Relaxed structures: La

Films of La with (001) faces were cut to different thicknesses. Each has the bulk's composition, and bare surfaces. The in-plane lattice was held at the bulk's, and all atoms relaxed.

The (001) surface of La (Fm-3m), 5.1 Å film, relaxed in PBEsol (Quantum ESPRESSO):
2
Lattice="3.6385 0 0 0 3.6385 0 0 0 15.5556" pbc="T T F"
La 0 0 6.556
La 1.819 1.819 8.999

The (001) surface of La (Fm-3m), 10.2 Å film, relaxed in PBEsol (Quantum ESPRESSO):
4
Lattice="3.6385 0 0 0 3.6385 0 0 0 20.6667" pbc="T T F"
La 0 0 6.659
La 1.819 1.819 9.126
La 0 0 11.541
La 1.819 1.819 14.008

The (001) surface of La (Fm-3m), 15.3 Å film, relaxed in PBEsol (Quantum ESPRESSO):
6
Lattice="3.6385 0 0 0 3.6385 0 0 0 25.7779" pbc="T T F"
La 0 0 6.726
La 1.819 1.819 9.12
La 0 0 11.534
La 1.819 1.819 14.244
La 0 0 16.658
La 1.819 1.819 19.052

The (001) surface of La (Fm-3m), 20.4 Å film, relaxed in PBEsol (Quantum ESPRESSO):
8
Lattice="3.6385 0 0 0 3.6385 0 0 0 30.889" pbc="T T F"
La 0 0 6.688
La 1.819 1.819 9.084
La 0 0 11.543
La 1.819 1.819 14.193
La 0 0 16.696
La 1.819 1.819 19.346
La 0 0 21.805
La 1.819 1.819 24.201
